Computed properties of Hg2ZnSTe2 (Imm2)

The starting structure is that of HgTe (F-43m), with 1/3 of the Hg replaced by Zn and 1/3 of the Te replaced by S in one ordered arrangement.

PBEsol: plane-wave DFT (VASP), gave the structure
SevenNet-0: machine-learned potential, relaxed for itself

Computing times, on virtual CPUs of a shared server
Method | k-points | One run
PBEsol (VASP) | 5×5×5 | 80 s on 1 CPU
SevenNet-0 | n/a | under 1 s on 1 CPU
One run is the wall time to compute the 6-atom cell from scratch, at fixed geometry with those k-points, plus any analysis of its bands, orbitals and charges, which differs between methods.

The formation energy's elemental references include the S8 molecule.

The crystal is orthorhombic (Imm2). Its primitive cell in fractional coordinates:
a, b, c = 4.316, 4.385, 9.699 Å; α, β, γ = 76.94°, 77.14°, 90°
S 0.9062 0.4062 0.1876
Zn 0.3458 0.3458 0.3084
Te 0.2672 0.7672 0.4655
Te 0.5778 0.0778 0.8444
Hg 0.9818 0.9818 0.0365
Hg 0.6712 0.6712 0.6577

Zn has 2 S at 2.43 and 2 Te at 2.63 Å.

Property | PBEsol | SevenNet-0
Formation energy (eV/atom) | −0.242 | −0.284
Volume per atom (Å³) | 29.01 | 30.85
Bulk modulus (GPa) | 50 | 39
Highest TO phonon at Γ (cm⁻¹) | 231 | 215

It has no band gap in PBEsol. The force field Stillinger-Weber disagrees on the highest TO phonon at Γ, giving 406 cm⁻¹.

At 0 K, PBEsol finds no imaginary vibration at the zone centre.